Computed properties of InRu2Al3 (P4/mmm)

This crystal was derived from MgRu2Al3 (P4/mmm) by replacing Mg by In.

Method
Our DFT code relaxed the cell in r2SCAN, with our DFT code's soft PAW datasets, plane waves to 500 eV, Gaussian smearing of 0.1 eV. A copy was also relaxed with the hybrid HSE06 (our DFT code), PBEsol (our DFT code) and the machine-learned potential PET-OMAD-S.

Computing times, on virtual CPUs of a shared AMD EPYC server
Method | k-points | One run
r2SCAN (our DFT code) | 12×12×4 | 38 s on 1 CPU
r2SCAN (VASP) | 12×12×4 | not given
PBEsol (our DFT code) | 12×12×4 | 23 s on 1 CPU
OFR2 (VASP) | 12×12×4 | not given
r2SCAN+rVV10 (our DFT code) | 12×12×4 | 24 s on 1 CPU
HSE06 (our DFT code) | 10×10×3 | 47 s on 2 CPUs
PET-OMAD-S | n/a | under 1 s on 1 CPU
PBEsol+DMFT (w2dynamics) | 14×14×4 | not given
One run is the wall time to compute the 6-atom cell from scratch, at fixed geometry with those k-points, plus any analysis of its bands, orbitals and charges, which differs between methods. DMFT's k-points and times are for primitive cells, which can have fewer atoms, and one run covers its bands and all the iterations of its loop.

A machine-learned potential finds that this structure, once disturbed, distorts and gains at least 28 meV per atom. HSE06 tends to make a metal's bands too wide and its moments too large, so a GGA is often nearer to measurement. The density of states is a broadened average over interpolated bands, and can be 20% or more from the value at the Fermi level itself.

Properties
Property | Method and value
Formation energy (eV/atom) | r2SCAN gives −0.474, HSE06 gives −0.581, PBEsol gives −0.410, PET-OMAD-S gives −0.436
Volume per atom (Å³) | r2SCAN gives 15.12, HSE06 gives 15.03, PBEsol gives 15.09, PET-OMAD-S gives 15.44
Bulk modulus (GPa) | HSE06 gives 135, PBEsol gives 104, PET-OMAD-S gives 101
Density of states at E_F (states/eV per atom) | r2SCAN gives 0.24, HSE06 gives 0.18, PBEsol gives 0.32
Shear modulus (GPa) | HSE06 gives 76, PET-OMAD-S gives 35
Debye temperature from elasticity (K) | HSE06 gives 432, PET-OMAD-S gives 299

It has no band gap in r2SCAN. It has none in HSE06 either. Dynamical mean-field theory (PBEsol+DMFT in w2dynamics; U = 4.7 eV and J = 0.62 eV on Ru d) describes the paramagnet at 600 K. Such results depend on U and J. The paramagnet is a Fermi liquid. It has a mass enhancement of 1.1 and no large unscreened d moment.

Stability
At 0 K, r2SCAN finds no imaginary vibration at the zone centre, though PET-OMAD-S finds it unstable, with imaginary vibration in a supercell of 24 atoms (down to 34i cm⁻¹).

Structure
The crystal is tetragonal (P4/mmm). Its primitive cell in POSCAR format:
InRu2Al3
1.0
3.1224 0 0
0 3.1224 0
0 0 9.306
In Al Ru
1 3 2
Direct
0 0 0
0.5 0.5 0.5
0.5 0.5 0.2109
0.5 0.5 0.7891
0 0 0.3378
0 0 0.6622